Relaxed structures from a DFT study of Cu on Ga's site in GaSb (F-43m)

They can include metastable forms and reference structures, such as a clean host or a free molecule. Learned potentials proposed many of the starting structures, and made any amorphous part.

A periodic cell (CuGa26Sb27, charge -2), relaxed in r2SCAN+rVV10 with forces of up to 0.15 eV/Å left:
54
Lattice="9.157 0 -9.157 0 9.157 -9.157 9.157 9.157 0" pbc="T T T"
Ga 12.165 12.168 -18.261
Ga 15.295 15.296 -18.244
Sb 10.567 10.584 -16.905
Sb 16.855 16.884 -16.85
Sb 13.725 13.722 -16.805
Ga 12.16 9.229 -15.31
Ga 9.204 12.165 -15.306
Ga 12.209 15.24 -15.262
Ga 18.247 15.297 -15.289
Ga 15.277 18.264 -15.28
Ga 15.244 12.214 -15.244
Sb 10.681 7.636 -13.765
Sb 7.621 10.692 -13.753
Sb 13.736 10.65 -13.735
Sb 10.665 13.718 -13.75
Sb 16.803 13.724 -13.724
Sb 13.735 16.774 -13.736
Ga 12.204 6.13 -12.202
Ga 9.157 9.162 -12.227
Ga 15.309 9.222 -12.162
Ga 6.118 12.223 -12.195
Ga 12.226 12.213 -12.228
Ga 18.263 12.168 -12.169
Ga 15.262 15.243 -12.208
Ga 9.235 15.292 -12.174
Ga 12.195 18.264 -12.189
Sb 10.69 4.561 -10.691
Sb 7.632 7.632 -10.681
Sb 13.767 7.633 -10.677
Sb 4.562 10.694 -10.688
Sb 10.687 10.689 -10.687
Sb 13.743 13.726 -10.669
Sb 7.639 13.775 -10.677
Sb 16.895 10.592 -10.573
Sb 10.622 16.884 -10.614
Ga 9.156 6.083 -9.157
Ga 6.088 9.162 -9.154
Ga 12.226 9.16 -9.157
Ga 9.159 12.229 -9.154
Ga 15.298 12.169 -9.209
Ga 12.181 15.298 -9.219
Cu 9.152 18.272 -9.161
Sb 7.621 4.56 -7.624
Sb 4.551 7.636 -7.629
Sb 10.681 7.63 -7.632
Sb 7.63 10.688 -7.623
Sb 13.752 10.693 -7.622
Sb 10.681 13.776 -7.631
Ga 6.114 6.13 -6.107
Ga 9.158 9.158 -6.083
Ga 12.198 12.222 -6.112
Sb 4.58 4.594 -4.577
Sb 10.692 10.691 -4.557
Sb 7.64 7.631 -4.541

A periodic cell (CuGa26Sb27), relaxed in r2SCAN+rVV10 with forces of up to 0.16 eV/Å left:
54
Lattice="9.157 0 -9.157 0 9.157 -9.157 9.157 9.157 0" pbc="T T T"
Ga 12.166 12.191 -18.258
Ga 15.281 15.292 -18.276
Sb 10.57 10.56 -16.896
Sb 16.867 16.82 -16.858
Sb 13.723 13.724 -16.792
Ga 12.169 9.235 -15.299
Ga 9.208 12.191 -15.303
Ga 18.28 15.291 -15.274
Ga 15.245 12.224 -15.248
Sb 10.691 7.628 -13.755
Sb 10.68 13.72 -13.75
Sb 7.639 10.683 -13.748
Sb 13.735 10.652 -13.735
Sb 16.788 13.727 -13.725
Sb 13.734 16.793 -13.736
Ga 6.102 6.123 -12.21
Ga 12.207 6.131 -12.202
Ga 9.165 9.164 -12.22
Ga 15.3 9.231 -12.172
Ga 12.222 12.222 -12.225
Ga 18.26 12.197 -12.173
Ga 9.203 15.287 -12.191
Sb 10.688 4.551 -10.687
Sb 7.636 7.63 -10.677
Sb 13.761 7.628 -10.686
Sb 4.565 10.683 -10.669
Sb 10.688 10.683 -10.686
Sb 7.631 13.742 -10.682
Sb 13.744 13.727 -10.684
Sb 16.892 10.572 -10.581
Sb 10.612 16.82 -10.606
Ga 9.155 6.094 -9.157
Ga 12.22 9.162 -9.164
Ga 9.159 12.228 -9.153
Ga 15.296 12.196 -9.213
Ga 12.195 15.293 -9.186
Cu 9.151 18.277 -9.164
Ga 6.094 9.163 -9.147
Sb 7.624 4.55 -7.627
Sb 4.559 7.629 -7.62
Sb 10.677 7.627 -7.636
Sb 7.627 10.683 -7.622
Sb 13.75 10.682 -7.642
Sb 10.69 13.741 -7.623
Ga 6.142 0.006 -6.142
Ga 3.054 3.064 -6.102
Ga 6.112 6.131 -6.105
Ga 12.21 6.118 -6.105
Ga 9.15 9.16 -6.091
Sb 4.581 4.58 -4.576
Sb 10.673 10.682 -4.562
Sb 7.63 7.625 -4.549
Ga 3.017 0.007 -3.014
Ga 6.107 3.066 -3.047

A periodic cell (CuGa26Sb27, charge -1, net moment 1 μB), relaxed in r2SCAN+rVV10:
54
Lattice="9.157 0 -9.157 0 9.157 -9.157 9.157 9.157 0" pbc="T T T"
Ga 12.169 12.18 -18.27
Ga 15.279 15.286 -18.265
Sb 10.576 10.583 -16.894
Sb 13.721 13.721 -16.795
Sb 16.854 16.833 -16.848
Ga 12.167 9.226 -15.304
Ga 9.202 12.181 -15.303
Ga 12.209 15.255 -15.261
Ga 18.271 15.285 -15.274
Ga 15.289 18.298 -15.287
Ga 15.247 12.211 -15.249
Sb 10.685 7.636 -13.756
Sb 7.631 10.69 -13.746
Sb 13.733 10.654 -13.738
Sb 10.675 13.72 -13.749
Sb 16.789 13.725 -13.726
Sb 13.733 16.785 -13.737
Ga 6.104 6.104 -12.209
Ga 12.208 6.13 -12.202
Ga 9.159 9.16 -12.221
Ga 15.302 9.227 -12.169
Ga 6.116 12.226 -12.199
Ga 12.222 12.211 -12.224
Ga 18.268 12.188 -12.172
Ga 9.21 15.285 -12.191
Ga 12.184 18.298 -12.18
Sb 10.687 4.566 -10.688
Sb 7.632 7.632 -10.682
Sb 13.76 7.637 -10.681
Sb 4.571 10.688 -10.681
Sb 10.684 10.685 -10.685
Sb 13.744 13.725 -10.681
Sb 7.637 13.759 -10.677
Sb 16.884 10.596 -10.585
Sb 10.623 16.833 -10.615
Ga 9.157 6.093 -9.156
Ga 6.095 9.159 -9.152
Ga 12.22 9.159 -9.159
Ga 9.161 12.224 -9.153
Ga 15.295 12.186 -9.199
Ga 12.197 15.285 -9.195
Cu 9.149 18.272 -9.163
Sb 7.625 4.566 -7.626
Sb 4.559 7.635 -7.626
Sb 10.681 7.631 -7.631
Sb 7.63 10.685 -7.629
Sb 13.745 10.688 -7.631
Sb 10.684 13.755 -7.628
Ga 3.05 3.067 -6.105
Ga 6.114 6.13 -6.102
Ga 9.157 9.161 -6.091
Sb 4.581 4.588 -4.575
Sb 7.635 7.637 -4.552
Sb 10.682 10.69 -4.564

A periodic cell (CuGa63Sb64), relaxed in r2SCAN+rVV10:
128
Lattice="-12.2093 0 12.2093 0 12.2093 12.2093 -12.2093 12.2093 0" pbc="T T T"
Cu -12.208 12.21 0.003
Ga -9.161 6.11 3.05
Sb -4.575 4.574 4.576
Sb -7.632 7.632 4.579
Sb -10.679 10.684 4.552
Sb -13.719 13.734 4.555
Ga -6.105 0.007 6.106
Ga -9.168 3.05 6.116
Ga -6.104 6.111 6.105
Ga -15.261 9.165 6.104
Ga -9.167 9.173 6.097
Ga -12.201 12.209 6.088
Ga -15.25 15.259 6.095
Sb -7.633 4.574 7.635
Sb -10.685 7.627 7.629
Sb -4.577 7.632 7.633
Sb -13.73 10.687 7.627
Sb -7.627 10.681 7.627
Sb -16.788 13.731 7.632
Sb -10.683 13.732 7.628
Sb -13.734 16.786 7.626
Ga -15.263 6.109 9.157
Ga -9.167 6.105 9.168
Ga -18.316 9.165 9.159
Ga -12.211 9.158 9.156
Ga -6.096 9.173 9.167
Ga -15.26 12.208 9.159
Ga -9.152 12.214 9.154
Ga -18.325 15.258 9.169
Ga -12.206 15.266 9.155
Ga -15.258 18.319 9.162
Sb -10.685 4.549 10.687
Sb -13.731 7.627 10.689
Sb -7.628 7.627 10.686
Sb -16.792 10.687 10.689
Sb -10.682 10.681 10.682
Sb -4.552 10.684 10.68
Sb -19.865 13.733 10.701
Sb -13.735 13.736 10.684
Sb -7.627 13.732 10.685
Sb -16.793 16.785 10.685
Sb -10.683 16.789 10.685
Sb -13.74 19.845 10.68
Ga -12.209 6.09 12.211
Ga -15.263 9.158 12.208
Ga -9.155 9.158 12.212
Ga -18.332 12.208 12.219
Ga -12.209 12.21 12.21
Ga -6.086 12.208 12.203
Ga -15.264 15.266 12.214
Ga -9.154 15.265 12.208
Ga -18.312 18.318 12.219
Ga -12.209 18.332 12.21
Ga -15.233 21.392 12.244
Ga -21.399 15.242 12.266
Sb -13.732 4.549 13.735
Sb -16.791 7.627 13.734
Sb -10.687 7.627 13.733
Sb -19.868 10.685 13.741
Sb -13.736 10.681 13.738
Sb -7.626 10.686 13.732
Sb -22.974 13.649 13.658
Sb -16.791 13.733 13.736
Sb -10.683 13.735 13.737
Sb -4.554 13.734 13.721
Sb -19.843 16.785 13.738
Sb -13.735 16.79 13.736
Sb -7.625 16.787 13.735
Sb -16.787 19.841 13.739
Sb -10.68 19.846 13.74
Sb -13.652 22.931 13.654
Ga -21.396 12.272 15.234
Ga -24.361 15.244 15.232
Ga -12.244 21.39 15.236
Ga -15.212 24.405 15.213
Ga -15.252 6.105 15.252
Ga -9.154 6.11 15.265
Ga -18.323 9.173 15.253
Ga -12.207 9.158 15.265
Ga -6.102 9.165 15.262
Ga -15.265 12.214 15.267
Ga -9.158 12.208 15.261
Ga -18.318 15.266 15.268
Ga -12.212 15.266 15.266
Ga -6.094 15.259 15.252
Ga -15.265 18.319 15.267
Sb -13.733 7.626 16.791
Sb -16.792 10.681 16.792
Sb -10.688 10.687 16.793
Sb -19.841 13.729 16.788
Sb -13.733 13.732 16.793
Sb -7.631 13.731 16.788
Sb -22.89 16.786 16.786
Sb -16.789 16.783 16.793
Sb -10.684 16.787 16.794
Sb -19.841 19.842 16.788
Sb -13.738 19.84 16.789
Sb -16.773 22.893 16.775
Ga -15.252 9.172 18.323
Ga -9.157 9.166 18.317
Ga -18.314 12.224 18.315
Ga -12.217 12.208 18.335
Ga -21.361 15.267 18.311
Ga -15.265 15.264 18.32
Ga -24.408 18.319 18.317
Ga -18.314 18.321 18.315
Ga -12.219 18.318 18.313
Sb -16.785 13.727 19.844
Sb -19.836 16.784 19.839
Sb -13.735 16.785 19.845
Sb -22.889 19.84 19.842
Sb -16.786 19.84 19.842
Sb -13.74 10.682 19.869
Sb -10.698 13.734 19.866
Sb -19.854 22.893 19.856
Ga -15.23 12.27 21.398
Ga -12.266 15.242 21.4
Ga -18.308 15.265 21.363
Ga -21.361 18.319 21.364
Ga -24.384 21.389 21.393
Ga -21.417 24.403 21.418
Sb -16.783 16.784 22.893
Sb -19.84 19.841 22.891
Sb -13.651 13.645 22.974
Sb -22.978 22.93 22.975
Ga -15.227 15.24 24.364
Ga -18.315 18.318 24.409
Ga -21.395 21.391 24.386

A periodic cell (CuGa63Sb64, charge -1, net moment 1 μB), relaxed in r2SCAN+rVV10:
128
Lattice="-12.2093 0 12.2093 0 12.2093 12.2093 -12.2093 12.2093 0" pbc="T T T"
Sb -10.684 10.689 4.548
Sb -4.575 4.579 4.576
Sb -7.633 7.636 4.576
Sb -13.727 13.736 4.551
Ga -6.104 -0.001 6.104
Ga -6.104 6.111 6.105
Ga -15.262 9.157 6.103
Ga -9.171 9.174 6.093
Ga -12.207 12.209 6.083
Ga -15.25 15.255 6.094
Sb -7.633 4.579 7.633
Sb -10.683 7.63 7.628
Sb -4.575 7.635 7.634
Sb -13.732 10.687 7.627
Sb -7.628 10.683 7.627
Sb -16.788 13.735 7.63
Sb -10.684 13.734 7.625
Sb -13.736 16.79 7.628
Ga -9.169 6.101 9.168
Ga -18.315 9.157 9.157
Ga -12.212 9.155 9.155
Ga -6.093 9.174 9.17
Ga -15.261 12.206 9.156
Ga -9.153 12.213 9.153
Ga -18.324 15.255 9.168
Ga -12.205 15.265 9.153
Ga -15.25 18.324 9.168
Sb -10.685 4.554 10.685
Sb -13.732 7.628 10.686
Sb -7.628 7.63 10.684
Sb -16.791 10.687 10.686
Sb -10.682 10.684 10.682
Sb -4.549 10.689 10.684
Sb -19.867 13.736 10.691
Sb -13.735 13.738 10.683
Sb -7.625 13.734 10.685
Sb -16.791 16.789 10.682
Sb -10.684 16.793 10.685
Sb -13.734 19.863 10.684
Ga -12.209 6.087 12.209
Ga -15.263 9.155 12.207
Ga -9.155 9.156 12.211
Ga -18.334 12.209 12.212
Ga -12.209 12.209 12.209
Ga -6.084 12.209 12.208
Ga -15.264 15.265 12.213
Ga -9.153 15.265 12.206
Ga -18.314 18.314 12.219
Ga -12.208 18.336 12.21
Cu -12.208 24.412 12.21
Ga -21.401 15.237 12.263
Ga -15.234 21.395 12.254
Sb -13.732 4.553 13.733
Sb -16.79 7.63 13.735
Sb -10.685 7.628 13.733
Sb -19.869 10.69 13.735
Sb -13.736 10.684 13.737
Sb -7.627 10.687 13.732
Sb -22.978 13.655 13.65
Sb -16.793 13.734 13.734
Sb -10.683 13.738 13.736
Sb -4.551 13.736 13.729
Sb -19.844 16.786 13.734
Sb -13.734 16.793 13.734
Sb -7.627 16.79 13.737
Sb -16.789 19.841 13.735
Sb -10.682 19.864 13.735
Sb -13.657 22.948 13.655
Ga -15.25 6.101 15.25
Ga -18.325 9.174 15.248
Ga -21.403 12.273 15.225
Ga -24.363 15.237 15.228
Ga -12.256 21.395 15.234
Ga -15.22 24.387 15.221
Ga -12.207 9.156 15.263
Ga -6.103 9.158 15.262
Ga -15.265 12.213 15.266
Ga -9.156 12.207 15.262
Ga -18.32 15.264 15.267
Ga -12.213 15.265 15.265
Ga -6.094 15.255 15.251
Ga -21.364 18.313 15.264
Ga -15.266 18.319 15.267
Ga -9.167 18.325 15.252
Sb -13.735 7.63 16.791
Sb -16.791 10.683 16.791
Sb -10.686 10.687 16.792
Sb -19.843 13.728 16.785
Sb -13.733 13.734 16.794
Sb -7.629 13.735 16.789
Sb -22.893 16.787 16.784
Sb -16.788 16.785 16.789
Sb -10.682 16.79 16.791
Sb -19.84 19.841 16.787
Sb -13.734 19.841 16.789
Sb -16.779 22.893 16.78
Ga -15.248 9.174 18.325
Ga -18.314 12.223 18.314
Ga -12.21 12.209 18.335
Ga -21.361 15.264 18.307
Ga -15.266 15.263 18.322
Ga -9.168 15.256 18.324
Ga -24.408 18.314 18.313
Ga -18.314 18.315 18.314
Ga -12.22 18.314 18.315
Ga -21.365 21.367 18.316
Sb -16.783 13.726 19.844
Sb -19.838 16.785 19.84
Sb -13.733 16.785 19.845
Sb -22.892 19.841 19.839
Sb -16.786 19.84 19.841
Sb -19.847 22.893 19.849
Sb -13.734 10.689 19.87
Sb -10.689 13.737 19.867
Ga -15.224 12.271 21.404
Ga -12.263 15.236 21.401
Ga -18.306 15.263 21.361
Ga -21.361 18.319 21.362
Ga -15.263 18.312 21.364
Ga -24.373 21.394 21.393
Ga -21.406 24.387 21.407
Sb -16.782 16.784 22.895
Sb -19.839 19.841 22.894
Sb -13.646 13.652 22.98
Sb -22.973 22.948 22.969
Ga -15.226 15.235 24.365
Ga -18.313 18.314 24.408
Ga -21.394 21.396 24.372

A periodic cell (CuGa63Sb64, charge -2), relaxed in r2SCAN+rVV10:
128
Lattice="-12.2093 0 12.2093 0 12.2093 12.2093 -12.2093 12.2093 0" pbc="T T T"
Sb -10.688 10.686 4.548
Sb -13.736 13.732 4.548
Sb -4.576 4.577 4.577
Sb -7.633 7.633 4.577
Ga -6.104 6.106 6.105
Ga -9.172 9.172 6.091
Ga -12.212 12.209 6.082
Ga -15.249 15.249 6.094
Sb -7.632 4.577 7.632
Sb -10.678 7.629 7.628
Sb -4.576 7.632 7.633
Sb -13.736 10.682 7.624
Sb -7.63 10.678 7.63
Sb -16.79 13.738 7.628
Sb -10.685 13.733 7.624
Sb -13.739 16.79 7.63
Ga -9.169 6.094 9.17
Ga -12.213 9.152 9.154
Ga -6.092 9.17 9.17
Ga -15.266 12.205 9.154
Ga -9.154 12.212 9.154
Ga -18.324 15.25 9.17
Ga -12.206 15.265 9.154
Ga -15.246 18.329 9.172
Sb -10.683 4.547 10.685
Sb -13.733 7.622 10.685
Sb -7.628 7.628 10.679
Sb -16.794 10.682 10.683
Sb -10.681 10.68 10.681
Sb -4.549 10.684 10.687
Sb -19.866 13.733 10.684
Sb -13.737 13.737 10.681
Sb -7.624 13.732 10.686
Sb -16.787 16.79 10.679
Sb -10.684 16.794 10.685
Sb -13.73 19.871 10.688
Ga -12.21 6.077 12.21
Ga -15.265 9.152 12.206
Ga -9.154 9.152 12.214
Ga -18.336 12.209 12.209
Ga -12.209 12.209 12.21
Ga -6.082 12.208 12.212
Ga -15.265 15.265 12.214
Ga -9.153 15.265 12.206
Ga -18.315 18.312 12.218
Ga -12.209 18.337 12.211
Cu -12.209 24.406 12.211
Ga -21.4 15.225 12.266
Ga -15.229 21.399 12.268
Sb -13.735 4.545 13.735
Sb -16.79 7.628 13.739
Sb -10.685 7.622 13.734
Sb -19.868 10.685 13.732
Sb -13.737 10.68 13.738
Sb -7.623 10.681 13.737
Sb -22.973 13.649 13.651
Sb -16.793 13.733 13.734
Sb -10.681 13.737 13.738
Sb -4.55 13.732 13.736
Sb -19.841 16.782 13.73
Sb -13.734 16.794 13.735
Sb -7.63 16.79 13.739
Sb -16.785 19.839 13.729
Sb -10.686 19.872 13.733
Sb -13.655 22.967 13.655
Ga -15.249 6.093 15.249
Ga -18.327 9.171 15.249
Ga -21.402 12.266 15.225
Ga -24.362 15.222 15.225
Ga -6.095 15.25 15.25
Ga -9.171 18.329 15.248
Ga -12.269 21.399 15.229
Ga -15.226 24.359 15.225
Ga -12.205 9.152 15.266
Ga -15.264 12.212 15.266
Ga -9.153 12.205 15.267
Ga -18.32 15.262 15.267
Ga -12.213 15.265 15.266
Ga -21.365 18.303 15.265
Ga -15.268 18.317 15.268
Ga -18.306 21.359 15.268
Sb -13.739 7.628 16.791
Sb -16.788 10.678 16.789
Sb -10.683 10.682 16.796
Sb -19.841 13.727 16.786
Sb -13.732 13.732 16.795
Sb -7.628 13.738 16.791
Sb -22.9 16.781 16.786
Sb -16.787 16.784 16.789
Sb -10.679 16.79 16.788
Sb -19.843 19.838 16.786
Sb -13.73 19.838 16.787
Sb -16.784 22.9 16.784
Ga -15.248 9.171 18.328
Ga -18.314 12.215 18.315
Ga -12.206 12.209 18.34
Ga -9.169 15.25 18.325
Ga -21.362 15.263 18.307
Ga -15.265 15.261 18.322
Ga -24.41 18.312 18.314
Ga -18.314 18.313 18.315
Ga -12.218 18.312 18.316
Ga -21.361 21.36 18.323
Ga -15.268 21.359 18.307
Ga -18.314 24.408 18.315
Sb -16.784 13.725 19.844
Sb -19.84 16.784 19.84
Sb -13.729 16.782 19.843
Sb -22.899 19.839 19.844
Sb -16.785 19.838 19.843
Sb -19.844 22.9 19.845
Sb -13.731 10.684 19.871
Sb -10.681 13.734 19.871
Ga -15.224 12.264 21.405
Ga -12.266 15.224 21.404
Ga -18.307 15.262 21.362
Ga -21.36 18.318 21.361
Ga -15.264 18.303 21.365
Ga -24.359 21.401 21.402
Ga -18.322 21.36 21.362
Ga -21.401 24.362 21.404
Sb -16.785 16.781 22.9
Sb -19.842 19.84 22.899
Sb -13.65 13.648 22.976
Sb -22.971 22.971 22.974
Ga -15.226 15.221 24.362
Ga -18.313 18.312 24.41
Ga -21.399 21.4 24.362

A periodic cell (CuGa26Sb27), relaxed in HSE06:
54
Lattice="9.157 0 -9.157 0 9.157 -9.157 9.157 9.157 0" pbc="T T T"
Ga 12.17 12.196 -18.264
Ga 15.274 15.282 -18.284
Sb 10.587 10.578 -16.88
Sb 13.723 13.725 -16.786
Sb 16.854 16.798 -16.846
Ga 12.174 9.227 -15.294
Ga 9.206 12.197 -15.3
Ga 18.288 15.282 -15.266
Ga 15.248 12.218 -15.25
Sb 10.691 7.63 -13.749
Sb 7.644 10.685 -13.745
Sb 13.734 10.659 -13.737
Sb 10.684 13.723 -13.748
Sb 16.781 13.728 -13.726
Sb 13.733 16.788 -13.737
Ga 6.105 6.123 -12.207
Ga 12.209 6.128 -12.202
Ga 9.165 9.161 -12.216
Ga 15.295 9.226 -12.178
Ga 12.221 12.217 -12.223
Ga 18.264 12.203 -12.175
Ga 9.192 15.28 -12.199
Sb 10.686 4.559 -10.686
Sb 7.637 7.633 -10.677
Sb 13.755 7.632 -10.686
Sb 4.568 10.684 -10.667
Sb 10.687 10.685 -10.686
Sb 7.632 13.737 -10.682
Sb 13.744 13.728 -10.689
Sb 16.874 10.59 -10.598
Sb 10.623 16.797 -10.618
Ga 9.157 6.096 -9.157
Ga 12.216 9.159 -9.164
Ga 9.159 12.221 -9.153
Ga 15.295 12.202 -9.205
Ga 12.202 15.284 -9.178
Cu 9.15 18.282 -9.164
Ga 6.098 9.161 -9.147
Sb 7.627 4.559 -7.628
Sb 4.564 7.632 -7.621
Sb 10.675 7.632 -7.636
Sb 7.628 10.684 -7.624
Sb 13.746 10.683 -7.645
Sb 10.688 13.735 -7.625
Ga 6.141 0.015 -6.138
Ga 3.056 3.062 -6.1
Ga 6.111 6.127 -6.103
Ga 12.207 6.117 -6.108
Ga 9.15 9.159 -6.094
Sb 4.58 4.579 -4.574
Sb 7.628 7.63 -4.557
Sb 10.67 10.685 -4.566
Ga 3.019 0.015 -3.015
Ga 6.107 3.063 -3.048

A periodic cell (CuGa26Sb27, charge -1, net moment 1 μB), relaxed in HSE06:
54
Lattice="9.157 0 -9.157 0 9.157 -9.157 9.157 9.157 0" pbc="T T T"
Ga 12.168 12.183 -18.265
Ga 15.278 15.282 -18.269
Sb 10.585 10.591 -16.884
Sb 13.724 13.724 -16.796
Sb 16.847 16.821 -16.841
Ga 12.168 9.225 -15.302
Ga 9.207 12.184 -15.303
Ga 12.208 15.254 -15.263
Ga 18.274 15.281 -15.273
Ga 15.289 18.306 -15.287
Ga 15.246 12.212 -15.249
Sb 10.687 7.635 -13.757
Sb 7.637 10.693 -13.75
Sb 13.733 10.657 -13.738
Sb 10.675 13.724 -13.746
Sb 16.79 13.726 -13.728
Sb 13.733 16.783 -13.737
Ga 6.105 6.102 -12.208
Ga 12.207 6.13 -12.201
Ga 9.161 9.158 -12.222
Ga 15.3 9.227 -12.171
Ga 6.111 12.219 -12.203
Ga 12.222 12.212 -12.225
Ga 18.264 12.191 -12.171
Ga 9.204 15.282 -12.192
Ga 12.184 18.306 -12.18
Sb 10.689 4.565 -10.689
Sb 7.634 7.632 -10.68
Sb 13.761 7.637 -10.684
Sb 4.565 10.692 -10.675
Sb 10.686 10.687 -10.686
Sb 13.742 13.726 -10.68
Sb 7.632 13.754 -10.682
Sb 16.876 10.604 -10.594
Sb 10.63 16.821 -10.623
Ga 9.157 6.088 -9.156
Ga 6.094 9.157 -9.152
Ga 12.222 9.157 -9.159
Ga 9.159 12.222 -9.154
Ga 15.298 12.19 -9.204
Ga 12.197 15.282 -9.192
Cu 9.15 18.276 -9.163
Sb 7.625 4.564 -7.624
Sb 4.558 7.636 -7.625
Sb 10.679 7.632 -7.634
Sb 7.629 10.687 -7.626
Sb 13.75 10.692 -7.636
Sb 10.687 13.75 -7.625
Ga 3.054 3.061 -6.101
Ga 6.114 6.13 -6.104
Ga 9.155 9.158 -6.09
Sb 4.582 4.593 -4.574
Sb 10.677 10.693 -4.561
Sb 7.631 7.637 -4.55

A periodic cell (CuGa26Sb27, charge -2), relaxed in HSE06:
54
Lattice="9.157 0 -9.157 0 9.157 -9.157 9.157 9.157 0" pbc="T T T"
Ga 12.17 12.169 -18.267
Ga 15.288 15.289 -18.246
Sb 10.581 10.6 -16.891
Sb 13.724 13.721 -16.801
Sb 16.839 16.865 -16.837
Ga 12.164 9.223 -15.306
Ga 9.202 12.167 -15.302
Ga 12.21 15.24 -15.261
Ga 18.25 15.29 -15.284
Ga 15.276 18.265 -15.277
Ga 15.247 12.211 -15.246
Sb 10.679 7.637 -13.76
Sb 7.62 10.693 -13.751
Sb 13.734 10.656 -13.737
Sb 10.669 13.72 -13.749
Sb 16.799 13.725 -13.725
Sb 13.734 16.777 -13.735
Ga 12.205 6.13 -12.201
Ga 9.155 9.16 -12.225
Ga 15.305 9.222 -12.165
Ga 6.118 12.223 -12.196
Ga 12.224 12.21 -12.225
Ga 18.268 12.171 -12.171
Ga 15.262 15.244 -12.209
Ga 9.229 15.288 -12.181
Ga 12.197 18.266 -12.19
Sb 10.689 4.568 -10.69
Sb 7.631 7.633 -10.683
Sb 13.763 7.637 -10.677
Sb 4.566 10.694 -10.691
Sb 10.684 10.688 -10.684
Sb 13.744 13.725 -10.673
Sb 7.638 13.773 -10.676
Sb 16.881 10.61 -10.586
Sb 10.637 16.865 -10.628
Ga 9.157 6.085 -9.157
Ga 6.091 9.16 -9.156
Ga 12.224 9.158 -9.155
Ga 9.159 12.226 -9.154
Ga 15.295 12.172 -9.202
Ga 12.189 15.29 -9.217
Cu 9.152 18.268 -9.162
Sb 7.623 4.568 -7.624
Sb 4.556 7.638 -7.632
Sb 10.682 7.631 -7.63
Sb 7.631 10.688 -7.626
Sb 13.747 10.693 -7.621
Sb 10.68 13.773 -7.632
Ga 3.044 3.066 -6.111
Ga 6.114 6.129 -6.106
Ga 9.16 9.158 -6.085
Sb 4.58 4.596 -4.575
Sb 10.693 10.693 -4.561
Sb 7.638 7.636 -4.548

A periodic cell (CuGa26Sb27), relaxed in DD-RSH-CAM:
54
Lattice="9.157 0 -9.157 0 9.157 -9.157 9.157 9.157 0" pbc="T T T"
Ga 12.168 12.194 -18.258
Ga 15.274 15.282 -18.281
Sb 10.582 10.577 -16.886
Sb 13.722 13.725 -16.787
Sb 16.842 16.797 -16.834
Ga 12.171 9.234 -15.298
Ga 9.212 12.194 -15.303
Ga 18.286 15.282 -15.265
Ga 15.247 12.218 -15.249
Sb 10.694 7.631 -13.752
Sb 7.645 10.688 -13.746
Sb 13.734 10.656 -13.737
Sb 10.684 13.723 -13.749
Sb 16.781 13.728 -13.725
Sb 13.733 16.79 -13.737
Ga 6.105 6.125 -12.207
Ga 12.209 6.128 -12.202
Ga 9.166 9.161 -12.219
Ga 15.298 9.233 -12.175
Ga 12.221 12.217 -12.223
Ga 18.258 12.202 -12.174
Ga 9.195 15.28 -12.199
Sb 10.687 4.556 -10.688
Sb 7.638 7.634 -10.675
Sb 13.759 7.633 -10.689
Sb 4.567 10.688 -10.667
Sb 10.687 10.684 -10.686
Sb 7.63 13.739 -10.684
Sb 13.744 13.728 -10.689
Sb 16.878 10.591 -10.594
Sb 10.636 16.796 -10.629
Ga 9.157 6.092 -9.157
Ga 12.219 9.159 -9.165
Ga 9.159 12.223 -9.153
Ga 15.296 12.201 -9.21
Ga 12.204 15.283 -9.18
Cu 9.149 18.266 -9.165
Ga 6.096 9.161 -9.146
Sb 7.625 4.556 -7.626
Sb 4.561 7.632 -7.618
Sb 10.674 7.633 -7.637
Sb 7.628 10.684 -7.624
Sb 13.748 10.686 -7.645
Sb 10.69 13.736 -7.623
Ga 6.137 0.015 -6.134
Ga 3.057 3.061 -6.1
Ga 6.112 6.127 -6.104
Ga 12.207 6.119 -6.108
Ga 9.149 9.16 -6.091
Sb 4.58 4.58 -4.574
Sb 7.626 7.63 -4.554
Sb 10.67 10.688 -4.564
Ga 3.023 0.016 -3.019
Ga 6.107 3.063 -3.048

A periodic cell (CuGa26Sb27, charge -1, net moment 1 μB), relaxed in DD-RSH-CAM:
54
Lattice="9.157 0 -9.157 0 9.157 -9.157 9.157 9.157 0" pbc="T T T"
Ga 12.166 12.181 -18.261
Ga 15.277 15.282 -18.266
Sb 10.581 10.59 -16.889
Sb 13.723 13.722 -16.796
Sb 16.836 16.82 -16.83
Ga 12.165 9.231 -15.305
Ga 9.211 12.182 -15.305
Ga 12.207 15.255 -15.264
Ga 18.271 15.282 -15.272
Ga 15.285 18.306 -15.283
Ga 15.245 12.212 -15.248
Sb 10.689 7.635 -13.76
Sb 7.637 10.695 -13.751
Sb 13.733 10.653 -13.738
Sb 10.675 13.723 -13.747
Sb 16.79 13.725 -13.727
Sb 13.733 16.783 -13.737
Ga 6.105 6.103 -12.207
Ga 12.207 6.131 -12.201
Ga 9.161 9.158 -12.224
Ga 15.303 9.233 -12.168
Ga 6.111 12.219 -12.203
Ga 12.222 12.211 -12.225
Ga 18.261 12.19 -12.17
Ga 9.208 15.282 -12.193
Ga 12.188 18.306 -12.183
Sb 10.69 4.562 -10.69
Sb 7.635 7.633 -10.679
Sb 13.765 7.637 -10.685
Sb 4.564 10.695 -10.675
Sb 10.686 10.686 -10.686
Sb 13.742 13.725 -10.68
Sb 7.631 13.756 -10.683
Sb 16.879 10.605 -10.591
Sb 10.642 16.82 -10.633
Ga 9.157 6.085 -9.156
Ga 6.092 9.158 -9.151
Ga 12.224 9.157 -9.16
Ga 9.159 12.225 -9.154
Ga 15.298 12.189 -9.207
Ga 12.199 15.282 -9.195
Cu 9.148 18.261 -9.165
Sb 7.623 4.562 -7.622
Sb 4.555 7.636 -7.623
Sb 10.678 7.632 -7.634
Sb 7.629 10.687 -7.626
Sb 13.751 10.694 -7.636
Sb 10.688 13.752 -7.624
Ga 3.054 3.061 -6.101
Ga 6.114 6.131 -6.104
Ga 9.155 9.158 -6.087
Sb 4.582 4.593 -4.574
Sb 10.677 10.695 -4.56
Sb 7.63 7.637 -4.546
